Relaxed structures: ZrO2

In ZrO2, every Zr atom was replaced by Ti or Hf. Each began in the structure of ZrO2, and the atoms and the lattice relaxed within its symmetry.

TiO2 (P21/c), held on the lattice of ZrO2, relaxed in PBE (VASP):
{"group": "P2_1/c", "cell": {"a": 5.192, "b": 5.245, "c": 5.38, "beta": 99.66}, "sites": [["O", "4e", 0.0763, 0.1806, 0.8835], ["O", "4e", 0.4675, 0.7024, 0.8518], ["Ti", "4e", 0.2666, 0.0975, 0.2163]]}
